Relaxed structures: Ti3C2Si

Biaxial strain was applied to Ti3C2Si in the (0001) plane. Positive strain is tensile. The atoms and the rest of the lattice relaxed, so that the only stress is the imposed one.

Ti3C2Si (P63/mmc), relaxed in LDA (CP2K):
{"group": "P6_3/mmc", "cell": {"a": 3.02, "c": 17.421}, "sites": [["C", "4f", "1/3", "2/3", 0.0723], ["Si", "2b", 0, 0, 0.25], ["Ti", "2a", 0, 0, 0], ["Ti", "4f", "1/3", "2/3", 0.6349]]}

Ti3C2Si (P63/mmc), +0.8% biaxial strain in the (0001) plane, relaxed in PBEsol (VASP):
{"group": "P6_3/mmc", "cell": {"a": 3.068, "c": 17.505}, "sites": [["C", "4f", "1/3", "2/3", 0.0723], ["Si", "2b", 0, 0, 0.25], ["Ti", "2a", 0, 0, 0], ["Ti", "4f", "1/3", "2/3", 0.6348]]}

Ti3C2Si (P63/mmc), +0.8% biaxial strain in the (0001) plane, relaxed in LDA (CP2K):
{"group": "P6_3/mmc", "cell": {"a": 3.044, "c": 17.339}, "sites": [["C", "4f", "1/3", "2/3", 0.0724], ["Si", "2b", 0, 0, 0.25], ["Ti", "2a", 0, 0, 0], ["Ti", "4f", "1/3", "2/3", 0.6349]]}

Ti3C2Si (P63/mmc), +1.6% biaxial strain in the (0001) plane, relaxed in PBEsol (VASP):
{"group": "P6_3/mmc", "cell": {"a": 3.092, "c": 17.425}, "sites": [["C", "4f", "1/3", "2/3", 0.0724], ["Si", "2b", 0, 0, 0.25], ["Ti", "2a", 0, 0, 0], ["Ti", "4f", "1/3", "2/3", 0.6347]]}

Ti3C2Si (P63/mmc), +1.6% biaxial strain in the (0001) plane, relaxed in LDA (CP2K):
{"group": "P6_3/mmc", "cell": {"a": 3.068, "c": 17.257}, "sites": [["C", "4f", "1/3", "2/3", 0.0725], ["Si", "2b", 0, 0, 0.25], ["Ti", "2a", 0, 0, 0], ["Ti", "4f", "1/3", "2/3", 0.6348]]}

Ti3C2Si (P63/mmc), +2.4% biaxial strain in the (0001) plane, relaxed in PBEsol (VASP):
{"group": "P6_3/mmc", "cell": {"a": 3.116, "c": 17.345}, "sites": [["C", "4f", "1/3", "2/3", 0.0725], ["Si", "2b", 0, 0, 0.25], ["Ti", "2a", 0, 0, 0], ["Ti", "4f", "1/3", "2/3", 0.6347]]}

Ti3C2Si (P63/mmc), +2.4% biaxial strain in the (0001) plane, relaxed in LDA (CP2K):
{"group": "P6_3/mmc", "cell": {"a": 3.092, "c": 17.176}, "sites": [["C", "4f", "1/3", "2/3", 0.0726], ["Si", "2b", 0, 0, 0.25], ["Ti", "2a", 0, 0, 0], ["Ti", "4f", "1/3", "2/3", 0.6348]]}

Ti3C2Si (P63/mmc), +2.4% biaxial strain in the (0001) plane, other dimensions held, relaxed in PBEsol (VASP):
{"group": "P6_3/mmc", "cell": {"a": 3.116, "c": 17.586}, "sites": [["C", "4f", "1/3", "2/3", 0.0722], ["Si", "2b", 0, 0, 0.25], ["Ti", "2a", 0, 0, 0], ["Ti", "4f", "1/3", "2/3", 0.634]]}

Ti3C2Si (P63/mmc), +2.4% biaxial strain in the (0001) plane, other dimensions held, relaxed in LDA (CP2K):
{"group": "P6_3/mmc", "cell": {"a": 3.092, "c": 17.422}, "sites": [["C", "4f", "1/3", "2/3", 0.0723], ["Si", "2b", 0, 0, 0.25], ["Ti", "2a", 0, 0, 0], ["Ti", "4f", "1/3", "2/3", 0.6341]]}
